Relaxed structures: B2PN

The P and N atoms of B2PN were arranged in different patterns on the sites that they share. All patterns used one cell of 16 atoms with 8 of these sites, and the atoms and the lattice relaxed.

B2PN (Pm), unstable to distortion according to a learned potential, relaxed in rev-vdW-DF2 (VASP):
{"group": "Pm", "cell": {"a": 5.728, "b": 6.9, "c": 5.73, "beta": 119.28}, "sites": [["B", "1a", 0.4669, 0, 0.4843], ["B", "1a", 0.4673, 0, 0.9852], ["B", "1a", 0.8843, 0, 0.4434], ["B", "1a", 0.8844, 0, 0.9441], ["B", "1b", 0.0548, 0.5, 0.7429], ["B", "1b", 0.0967, 0.5, 0.3269], ["B", "1b", 0.5548, 0.5, 0.7433], ["B", "1b", 0.5955, 0.5, 0.326], ["N", "1a", 0.757, 0, 0.6294], ["N", "1a", 0.7573, 0, 0.1307], ["N", "1b", 0.4096, 0.5, 0.4534], ["N", "1b", 0.9091, 0.5, 0.4529], ["P", "1a", 0.2548, 0, 0.6297], ["P", "1a", 0.255, 0, 0.1302], ["P", "1b", 0.4097, 0.5, 0.9555], ["P", "1b", 0.91, 0.5, 0.9555]]}

B2PN (Cmm2), Pmm2 order with 67% unlike pairs, relaxed in r2SCAN+rVV10 (VASP):
{"group": "Cmm2", "cell": {"a": 2.826, "b": 7.253, "c": 5.027}, "sites": [["B", "2a", 0, 0, 0.9606], ["B", "2b", 0, 0.5, 0.5433], ["N", "2b", 0, 0.5, 0.8326], ["P", "2a", 0, 0, 0.3304]]}

B2PN (Cmm2), Pmm2 order with 67% unlike pairs, relaxed in rev-vdW-DF2 (VASP):
{"group": "Cmm2", "cell": {"a": 2.834, "b": 7.138, "c": 5.042}, "sites": [["B", "2a", 0, 0, 0.9605], ["B", "2b", 0, 0.5, 0.5435], ["N", "2b", 0, 0.5, 0.8327], ["P", "2a", 0, 0, 0.3301]]}

B2PN (P-6m2), Pmm2 order with 0% unlike pairs, relaxed in r2SCAN+rVV10 (VASP):
{"group": "P-6m2", "cell": {"a": 2.909, "c": 6.729}, "sites": [["B", "1c", "1/3", "2/3", 0], ["B", "1f", "2/3", "1/3", 0.5], ["N", "1b", 0, 0, 0.5], ["P", "1e", "2/3", "1/3", 0]]}

B2PN (P-6m2), Pmm2 order with 0% unlike pairs, relaxed in rev-vdW-DF2 (VASP):
{"group": "P-6m2", "cell": {"a": 2.921, "c": 6.6}, "sites": [["B", "1b", 0, 0, 0.5], ["B", "1e", "2/3", "1/3", 0], ["N", "1d", "1/3", "2/3", 0.5], ["P", "1a", 0, 0, 0]]}
